Crystal record: YSc3Cu4 (P4/mmm)

YSc3Cu4 was derived from YSc3Pd4 (P4/mmm) by replacing Pd by Cu.

Method
r2SCAN: meta-GGA DFT (our DFT code), gave the structure
HSE06: hybrid DFT (our DFT code), at the r2SCAN geometry
PBEsol: plane-wave DFT (our DFT code), relaxed for itself
SevenNet-0: machine-learned potential, relaxed for itself

Computing times, on virtual CPUs of a shared AMD EPYC server
Method | k-points | One run
r2SCAN (our DFT code) | 8×8×5 | 46 s on 1 CPU
PBEsol (our DFT code) | 8×8×5 | 29 s on 1 CPU
MS-B86bl (VASP) | 8×8×5 | not given
r2SCAN+rVV10 (VASP) | 8×8×5 | not given
HSE06 (our DFT code) | 7×7×4 | 44 s on 4 CPUs
SevenNet-0 | n/a | under 1 s on 1 CPU
One run is the wall time to compute the 8-atom cell from scratch, at fixed geometry with those k-points, plus any analysis of its bands, orbitals and charges, which differs between methods.

HSE06 tends to make a metal's bands too wide and its moments too large, so a GGA is often nearer to measurement. The density of states is a broadened average over interpolated bands, and can be 20% or more from the value at the Fermi level itself.

Structure
data_YSc3Cu4
_symmetry_space_group_name_H-M 'P4/mmm'
_symmetry_Int_Tables_number 123
_cell_length_a 4.652
_cell_length_b 4.652
_cell_length_c 6.622
_cell_angle_alpha 90
_cell_angle_beta 90
_cell_angle_gamma 90
loop_
_atom_site_label
_atom_site_fract_x
_atom_site_fract_y
_atom_site_fract_z
Sc1 0 0 0.5
Sc2 0.5 0.5 0
Sc3 0.5 0.5 0.5
Y1 0 0 0
Cu1 0 0.5 0.2708

Properties
Property | r2SCAN | HSE06 | PBEsol | SevenNet-0
Formation energy (eV/atom) | −0.261 | n/a | −0.245 | −0.286
Volume per atom (Å³) | 17.91 | n/a | 17.42 | 18.05
Bulk modulus (GPa) | n/a | n/a | 92 | 86
Density of states at E_F (states/eV per atom) | 0.61 | 0.51 | 0.64 | n/a
Shear modulus (GPa) | n/a | n/a | 39 | 21
Debye temperature from elasticity (K) | n/a | n/a | 335 | 253
Highest phonon at Γ (cm⁻¹) | n/a | n/a | 239 | 205

It has no band gap in r2SCAN. It has none in HSE06 either.

Stability
At 0 K, SevenNet-0 finds no imaginary vibration in a supercell of 64 atoms.